Computed properties of LuWN3 (R3c)

LuWN3 was built from YWN3 (R3c) by replacing Y by Lu.

We optimised the atoms and lattice with plane-wave r2SCAN in our DFT code, keeping the symmetry. We then ran the hybrid HSE06 (our DFT code) on the result. For comparison we relaxed it with PBEsol (our DFT code) and the machine-learned potential SevenNet-0.

Computing times, on virtual CPUs of a shared AMD EPYC server
Method | k-points | One run
r2SCAN (our DFT code) | 5×5×5 | 31 s on 1 CPU
PBEsol (our DFT code) | 5×5×5 | 17 s on 1 CPU
SCAN (GPAW) | 5×5×5 | not given
MVS (VASP) | 5×5×5 | not given
HSE06 (our DFT code) | 3×3×3 | 39 s on 1 CPU
DD-r2SCANH (our DFT code) | 3×3×3 | 61 s on 1 CPU
SevenNet-0 | n/a | under 1 s on 1 CPU
One run is the wall time to compute the 10-atom cell from scratch, at fixed geometry with those k-points, plus any analysis of its bands, orbitals and charges, which differs between methods. One run of DD-r2SCANH (our DFT code) leaves out the run for its permittivity.

Spin-orbit coupling is left out of the properties listed below, though the crystal holds W.

Trigonal, R3c (No. 161, hexagonal axes), with a = 5.464 Å, c = 14.012 Å
N 18b (0.0731, 0.3377, 0.2984)
Lu 6a (0, 0, 0.0081)
W 6a (0, 0, 0.2399)

Lu has 6 N at 2.29 to 2.39 Å; W has 6 N at 1.87 to 2.24 Å.

At 0 K, r2SCAN finds no imaginary vibration at the zone centre, though SevenNet-0 finds it unstable against strain.

Property | Method and value
Band gap (eV) | r2SCAN gives 1.87, HSE06 gives 2.51, PBEsol gives 1.51
Formation energy (eV/atom) | r2SCAN gives −1.145, PBEsol gives −1.054, SevenNet-0 gives −1.035
Volume per atom (Å³) | r2SCAN gives 12.08, PBEsol gives 11.84, SevenNet-0 gives 12.39
Mean static permittivity | r2SCAN gives 54.5, PBEsol gives 64.2
Bulk modulus (GPa) | PBEsol gives 193
Harmonic-mean electron mass (m_e) | r2SCAN gives 0.562, PBEsol gives 0.518
Mean electronic permittivity | r2SCAN gives 10.68, PBEsol gives 13.02
Shear modulus (GPa) | PBEsol gives 46
Debye temperature from elasticity (K) | PBEsol gives 298
Highest TO phonon at Γ (cm⁻¹) | r2SCAN gives 970, PBEsol gives 959, SevenNet-0 gives 695

In r2SCAN the gap is indirect; the valence edge is mainly N p; the conduction edge is mainly W d.